Computed properties of Cd2MnI6 (P-31m)

Cd2MnI6 was modelled from Ca2MnI6 (P-31m) by replacing Ca by Cd.

The geometry is from r2SCAN+rVV10 (our DFT code, 500 eV cutoff) under symmetry constraints. Single-point runs followed with the hybrid HSE06 (VASP) and HLE17 (VASP). Values from rVV10 (our DFT code) follow a separate relaxation.

Computing times, on virtual CPUs of a shared AMD EPYC server
Method | k-points | One run
r2SCAN+rVV10 (our DFT code) | 4×4×4 | 70 s on 2 CPUs
rVV10 (our DFT code) | 4×4×4 | 72 s on 1 CPU
r2SCAN (VASP) | 4×4×4 | not given
HLE17 (VASP) | 4×4×4 | not given
HSE06 (VASP) | 2×2×2 | not given
HISS (our DFT code) | 2×2×2 | 90 s on 2 CPUs
PBEsol+DMFT (w2dynamics) | 6×6×6 | not given
One run is the wall time to compute the 9-atom cell from scratch, at fixed geometry with those k-points, plus any analysis of its bands, orbitals and charges, which differs between methods. DMFT's k-points and times are for primitive cells, which can have fewer atoms, and one run covers its bands and all the iterations of its loop.

Spin-orbit coupling is left out of the properties listed below, though the crystal holds I. The formation energy's elemental references include the I2 molecule and antiferromagnetic fcc Mn. HLE17 is the meta-GGA TPSS with its exchange raised by a quarter and its correlation halved, for band gaps. Bulk Cd2MnI6 was computed with parallel spins. At its relaxed geometry under rVV10, the lower of two antiparallel starts ends within 15 meV per magnetic atom, so the true order is left open.

Property | Method and value
Band gap (eV) | r2SCAN+rVV10 gives 2.17, HSE06 gives 3.05, rVV10 gives 1.15, HLE17 gives 2.42
Formation energy (eV/atom) | r2SCAN+rVV10 gives −1.018, rVV10 gives −0.849
Spin moment per atom (μB) | r2SCAN+rVV10 gives 0.56, HSE06 gives 0.56, rVV10 gives 0.56, HLE17 gives 0.56
Volume per atom (Å³) | r2SCAN+rVV10 gives 35.12, rVV10 gives 35.60
Bulk modulus (GPa) | rVV10 gives 21
Harmonic-mean electron mass (m_e) | r2SCAN+rVV10 gives 0.654, HLE17 gives 1.537
Shear modulus (GPa) | rVV10 gives 9
Highest TO phonon at Γ (cm⁻¹) | r2SCAN+rVV10 gives 156, rVV10 gives 142

In r2SCAN+rVV10 the valence edge is mainly I p; the conduction edge is mainly Cd s and Mn d. Dynamical mean-field theory (PBEsol+DMFT in w2dynamics; U = 6.8 eV and J = 0.76 eV on Mn d; a static U of 3 eV on I p) describes the paramagnet at 600 K. Such results depend on U and J, and a gap is typically 0.6 eV off. The paramagnet is an insulator, whose states are 22% Mn d just below the gap and 0% just above. It has a gap of about 2.7 eV and unscreened d moments of up to 4.9 μB.

At 0 K, r2SCAN+rVV10 finds no imaginary vibration at the zone centre.

The crystal is trigonal, P-31m (No. 162), with a = 7.285 Å, c = 6.877 Å. Its sites are Cd 2c (1/3, 2/3, 0); Mn 1a (0, 0, 0); I 6k (0, 0.3250, 0.247). Mn has 6 I at 2.91 Å; Cd has 6 I at 2.99 Å.